Relaxed structures: Nb3AlC2

Biaxial strain was applied to Nb3AlC2 in the (0001) plane. Positive strain is tensile. The atoms and the rest of the lattice relaxed, so that the only stress is the imposed one.

Nb3AlC2 (P63/mmc), -2% biaxial strain in the (0001) plane, relaxed in r2SCAN:
{"group": "P6_3/mmc", "cell": {"a": 3.053, "c": 19.476}, "sites": [["Al", "2b", 0, 0, 0.25], ["C", "4f", "1/3", "2/3", 0.0685], ["Nb", "2a", 0, 0, 0], ["Nb", "4f", "1/3", "2/3", 0.6337]]}

Nb3AlC2 (P63/mmc), -2% biaxial strain in the (0001) plane, relaxed in PBEsol:
{"group": "P6_3/mmc", "cell": {"a": 3.035, "c": 19.355}, "sites": [["Al", "2b", 0, 0, 0.25], ["C", "4f", "1/3", "2/3", 0.0687], ["Nb", "2a", 0, 0, 0], ["Nb", "4f", "1/3", "2/3", 0.6334]]}

Nb3AlC2 (P63/mmc), -1% biaxial strain in the (0001) plane, relaxed in r2SCAN:
{"group": "P6_3/mmc", "cell": {"a": 3.085, "c": 19.338}, "sites": [["Al", "2b", 0, 0, 0.25], ["C", "4f", "1/3", "2/3", 0.0687], ["Nb", "2a", 0, 0, 0], ["Nb", "4f", "1/3", "2/3", 0.6336]]}

Nb3AlC2 (P63/mmc), -1% biaxial strain in the (0001) plane, relaxed in PBEsol:
{"group": "P6_3/mmc", "cell": {"a": 3.066, "c": 19.209}, "sites": [["Al", "2b", 0, 0, 0.25], ["C", "4f", "1/3", "2/3", 0.0688], ["Nb", "2a", 0, 0, 0], ["Nb", "4f", "1/3", "2/3", 0.6331]]}

Nb3AlC2 (P63/mmc), +1% biaxial strain in the (0001) plane, relaxed in r2SCAN:
{"group": "P6_3/mmc", "cell": {"a": 3.147, "c": 19.052}, "sites": [["Al", "2b", 0, 0, 0.25], ["C", "4f", "1/3", "2/3", 0.0692], ["Nb", "2a", 0, 0, 0], ["Nb", "4f", "1/3", "2/3", 0.6332]]}

Nb3AlC2 (P63/mmc), +1% biaxial strain in the (0001) plane, relaxed in PBEsol:
{"group": "P6_3/mmc", "cell": {"a": 3.128, "c": 18.932}, "sites": [["Al", "2b", 0, 0, 0.25], ["C", "4f", "1/3", "2/3", 0.0692], ["Nb", "2a", 0, 0, 0], ["Nb", "4f", "1/3", "2/3", 0.6328]]}

Nb3AlC2 (P63/mmc), +2% biaxial strain in the (0001) plane, relaxed in r2SCAN:
{"group": "P6_3/mmc", "cell": {"a": 3.178, "c": 18.915}, "sites": [["Al", "2b", 0, 0, 0.25], ["C", "4f", "1/3", "2/3", 0.0694], ["Nb", "2a", 0, 0, 0], ["Nb", "4f", "1/3", "2/3", 0.633]]}

Nb3AlC2 (P63/mmc), +2% biaxial strain in the (0001) plane, relaxed in PBEsol:
{"group": "P6_3/mmc", "cell": {"a": 3.159, "c": 18.793}, "sites": [["Al", "2b", 0, 0, 0.25], ["C", "4f", "1/3", "2/3", 0.0694], ["Nb", "2a", 0, 0, 0], ["Nb", "4f", "1/3", "2/3", 0.6327]]}

Nb3AlC2 (P63/mmc), +2% biaxial strain in the (0001) plane, other dimensions held, relaxed in r2SCAN:
{"group": "P6_3/mmc", "cell": {"a": 3.178, "c": 19.191}, "sites": [["Al", "2b", 0, 0, 0.25], ["C", "4f", "1/3", "2/3", 0.069], ["Nb", "2a", 0, 0, 0], ["Nb", "4f", "1/3", "2/3", 0.6322]]}

Nb3AlC2 (P63/mmc), +2% biaxial strain in the (0001) plane, other dimensions held, relaxed in PBEsol:
{"group": "P6_3/mmc", "cell": {"a": 3.159, "c": 19.07}, "sites": [["Al", "2b", 0, 0, 0.25], ["C", "4f", "1/3", "2/3", 0.069], ["Nb", "2a", 0, 0, 0], ["Nb", "4f", "1/3", "2/3", 0.6319]]}
